Relaxed structures: Ti3Au

In Ti3Au, every Au atom was replaced by Cu or Pd. Each began in the structure of Ti3Au, and the atoms and the lattice relaxed within its symmetry.

Ti3Cu (Pm-3n), relaxed in N12 (VASP):
{"group": "Pm-3n", "cell": {"a": 4.945}, "sites": [["Cu", "2a", 0, 0, 0], ["Ti", "6c", 0, 0.5, 0.25]]}

Ti3Cu (Pm-3n), relaxed in HISS+SOC (our DFT code):
{"group": "Pm-3n", "cell": {"a": 4.967}, "sites": [["Cu", "2a", 0, 0, 0], ["Ti", "6c", 0, 0.5, 0.25]]}

Ti3Pd (Pm-3n), relaxed in N12 (VASP):
{"group": "Pm-3n", "cell": {"a": 5.005}, "sites": [["Pd", "2a", 0, 0, 0], ["Ti", "6c", 0, 0.5, 0.25]]}

Ti3Pd (Pm-3n), relaxed in HISS+SOC (our DFT code):
{"group": "Pm-3n", "cell": {"a": 5.025}, "sites": [["Pd", "2a", 0, 0, 0], ["Ti", "6c", 0, 0.5, 0.25]]}

Ti3Cu (Pm-3n), held on the lattice of Ti3Au, relaxed in r2SCAN (our DFT code):
{"group": "Pm-3n", "cell": {"a": 5.085}, "sites": [["Cu", "2a", 0, 0, 0], ["Ti", "6c", 0, 0.5, 0.25]]}

Ti3Cu (Pm-3n), held on the lattice of Ti3Au, relaxed in PBEsol (our DFT code):
{"group": "Pm-3n", "cell": {"a": 5.042}, "sites": [["Cu", "2a", 0, 0, 0], ["Ti", "6c", 0, 0.5, 0.25]]}

Ti3Cu (Pm-3n), held on the lattice of Ti3Au, relaxed in N12 (VASP):
{"group": "Pm-3n", "cell": {"a": 5.049}, "sites": [["Cu", "2a", 0, 0, 0], ["Ti", "6c", 0, 0.5, 0.25]]}

Ti3Cu (Pm-3n), held on the lattice of Ti3Au, relaxed in LDA (VASP):
{"group": "Pm-3n", "cell": {"a": 4.994}, "sites": [["Cu", "2a", 0, 0, 0], ["Ti", "6c", 0, 0.5, 0.25]]}

Ti3Cu (Pm-3n), held on the lattice of Ti3Au, relaxed in HSE06 (our DFT code):
{"group": "Pm-3n", "cell": {"a": 5.075}, "sites": [["Cu", "2a", 0, 0, 0], ["Ti", "6c", 0, 0.5, 0.25]]}

Ti3Cu (Pm-3n), held on the lattice of Ti3Au, relaxed in HISS+SOC (our DFT code):
{"group": "Pm-3n", "cell": {"a": 5.056}, "sites": [["Cu", "2a", 0, 0, 0], ["Ti", "6c", 0, 0.5, 0.25]]}
